Relaxed structures: NiBiP

Films of NiBiP with (100) faces were cut to different thicknesses. Each has the bulk's composition, and bare surfaces. Indices refer to the conventional cell of the ordered crystal (Pca21). The in-plane lattice was held at the bulk's, and all atoms relaxed.

The (100) surface of NiBiP (Pca21), 9.0 Å film, relaxed in PBEsol:
18
Lattice="5.8513 0 0 0 6.0763 0 0 0 20.5976" pbc="T T F"
Bi 5.714 5.176 6.641
P 2.679 4.018 6.902
Bi 4.379 2.161 7.923
Ni 0.982 2.995 7.902
Ni 3.417 5.835 7.941
P 1.481 0.835 8.004
P 2.454 4.092 9.225
Bi 5.222 5.289 9.87
Ni 1.929 6.057 10.073
Ni 3.922 3.019 10.524
Bi 0.629 2.251 10.728
P 3.397 1.054 11.372
P 4.371 3.873 12.594
Ni 2.435 2.797 12.657
Bi 1.473 5.199 12.675
Ni 4.869 6.034 12.696
P 3.172 0.98 13.696
Bi 0.137 2.138 13.956

The (100) surface of NiBiP (Pca21), 12.0 Å film, relaxed in PBEsol:
24
Lattice="5.8513 0 0 0 6.0763 0 0 0 23.5997" pbc="T T F"
Bi 0.334 5.008 6.386
P 3.077 3.92 6.789
P 1.995 0.832 7.376
Ni 3.964 5.779 7.666
Bi 4.803 2.121 7.94
Ni 1.469 2.947 7.993
P 2.892 4.363 9.095
Ni 2.425 0.432 9.498
Bi 5.805 5.317 9.67
Ni 3.638 2.749 10.44
Bi 0.945 2.316 10.69
P 3.761 0.674 11.226
P 3.761 3.712 12.374
Bi 0.945 5.354 12.91
Ni 3.638 5.787 13.159
Bi 5.805 2.279 13.929
Ni 2.425 3.47 14.102
P 2.892 1.324 14.505
Ni 1.469 5.985 15.606
Bi 4.803 5.159 15.659
Ni 3.964 2.741 15.934
P 1.995 3.87 16.224
P 3.077 0.882 16.811
Bi 0.334 1.97 17.214
